Relaxed structures: PbSb2O6

In PbSb2O6, a fraction x of the Sb atoms was replaced by Bi. Every composition used one cell of 9 atoms with 2 of these sites, and the atoms and the lattice relaxed.

PbSb2O6 (P-31m), relaxed in r2SCAN (VASP):
{"group": "P-31m", "cell": {"a": 5.318, "c": 5.405}, "sites": [["O", "6k", 0, 0.3791, 0.2955], ["Pb", "1a", 0, 0, 0], ["Sb", "2d", "1/3", "2/3", 0.5]]}

PbSb2O6 (P-31m), relaxed in AM05 (Quantum ESPRESSO):
{"group": "P-31m", "cell": {"a": 5.348, "c": 5.408}, "sites": [["O", "6k", 0, 0.3783, 0.293], ["Pb", "1a", 0, 0, 0], ["Sb", "2d", "1/3", "2/3", 0.5]]}

PbSb2O6 (P-31m), relaxed in SCAN (VASP):
{"group": "P-31m", "cell": {"a": 5.313, "c": 5.378}, "sites": [["O", "6k", 0, 0.3792, 0.2948], ["Pb", "1a", 0, 0, 0], ["Sb", "2d", "1/3", "2/3", 0.5]]}

PbSb2O6 (P-31m), relaxed in r2SCAN-L (VASP):
{"group": "P-31m", "cell": {"a": 5.337, "c": 5.4}, "sites": [["O", "6k", 0, 0.3796, 0.2937], ["Pb", "1a", 0, 0, 0], ["Sb", "2d", "1/3", "2/3", 0.5]]}

PbSb2O6 (P-31m), relaxed in optB88-vdW (SIESTA):
{"group": "P-31m", "cell": {"a": 5.471, "c": 5.363}, "sites": [["O", "6k", 0, 0.3816, 0.2846], ["Pb", "1a", 0, 0, 0], ["Sb", "2d", "1/3", "2/3", 0.5]]}

PbBiSbO6 (P312), relaxed in r2SCAN (VASP):
{"group": "P312", "cell": {"a": 5.473, "c": 5.344}, "sites": [["Bi", "1d", "1/3", "2/3", 0.5], ["O", "6l", 0.3827, 0.0155, 0.2883], ["Pb", "1a", 0, 0, 0], ["Sb", "1f", "2/3", "1/3", 0.5]]}

PbBiSbO6 (P312), relaxed in PBEsol (VASP):
{"group": "P312", "cell": {"a": 5.48, "c": 5.304}, "sites": [["Bi", "1d", "1/3", "2/3", 0.5], ["O", "6l", 0.3815, 0.0148, 0.2849], ["Pb", "1a", 0, 0, 0], ["Sb", "1f", "2/3", "1/3", 0.5]]}

PbBiSbO6 (P312), relaxed in AM05 (Quantum ESPRESSO):
{"group": "P312", "cell": {"a": 5.488, "c": 5.359}, "sites": [["Bi", "1d", "1/3", "2/3", 0.5], ["O", "6l", 0.3814, 0.0142, 0.2866], ["Pb", "1a", 0, 0, 0], ["Sb", "1f", "2/3", "1/3", 0.5]]}

PbBiSbO6 (P312), relaxed in SCAN (VASP):
{"group": "P312", "cell": {"a": 5.467, "c": 5.321}, "sites": [["Bi", "1d", "1/3", "2/3", 0.5], ["O", "6l", 0.3828, 0.0157, 0.2874], ["Pb", "1a", 0, 0, 0], ["Sb", "1f", "2/3", "1/3", 0.5]]}

PbBiSbO6 (P312), relaxed in r2SCAN-L (VASP):
{"group": "P312", "cell": {"a": 5.496, "c": 5.332}, "sites": [["Bi", "1d", "1/3", "2/3", 0.5], ["O", "6l", 0.3833, 0.0158, 0.2861], ["Pb", "1a", 0, 0, 0], ["Sb", "1f", "2/3", "1/3", 0.5]]}

PbBiSbO6 (P312), relaxed in HSE06 (VASP):
{"group": "P312", "cell": {"a": 5.447, "c": 5.403}, "sites": [["Bi", "1d", "1/3", "2/3", 0.5], ["O", "6l", 0.3818, 0.0135, 0.2924], ["Pb", "1a", 0, 0, 0], ["Sb", "1f", "2/3", "1/3", 0.5]]}

PbBiSbO6 (P312), relaxed in optB88-vdW (SIESTA):
{"group": "P312", "cell": {"a": 5.631, "c": 5.286}, "sites": [["Bi", "1d", "1/3", "2/3", 0.5], ["O", "6l", 0.3847, 0.0157, 0.2766], ["Pb", "1a", 0, 0, 0], ["Sb", "1f", "2/3", "1/3", 0.5]]}

PbBi2O6 (P-31m), relaxed in AM05 (Quantum ESPRESSO):
{"group": "P-31m", "cell": {"a": 5.622, "c": 5.307}, "sites": [["Bi", "2d", "1/3", "2/3", 0.5], ["O", "6k", 0, 0.3692, 0.2796], ["Pb", "1a", 0, 0, 0]]}

PbBi2O6 (P-31m), relaxed in SCAN (VASP):
{"group": "P-31m", "cell": {"a": 5.618, "c": 5.26}, "sites": [["Bi", "2d", "1/3", "2/3", 0.5], ["O", "6k", 0, 0.3695, 0.2793], ["Pb", "1a", 0, 0, 0]]}

PbBi2O6 (P-31m), relaxed in r2SCAN-L (VASP):
{"group": "P-31m", "cell": {"a": 5.648, "c": 5.269}, "sites": [["Bi", "2d", "1/3", "2/3", 0.5], ["O", "6k", 0, 0.37, 0.2782], ["Pb", "1a", 0, 0, 0]]}

PbBi2O6 (P-31m), relaxed in optB88-vdW (SIESTA):
{"group": "P-31m", "cell": {"a": 5.79, "c": 5.198}, "sites": [["Bi", "2d", "1/3", "2/3", 0.5], ["O", "6k", 0, 0.3702, 0.2679], ["Pb", "1a", 0, 0, 0]]}
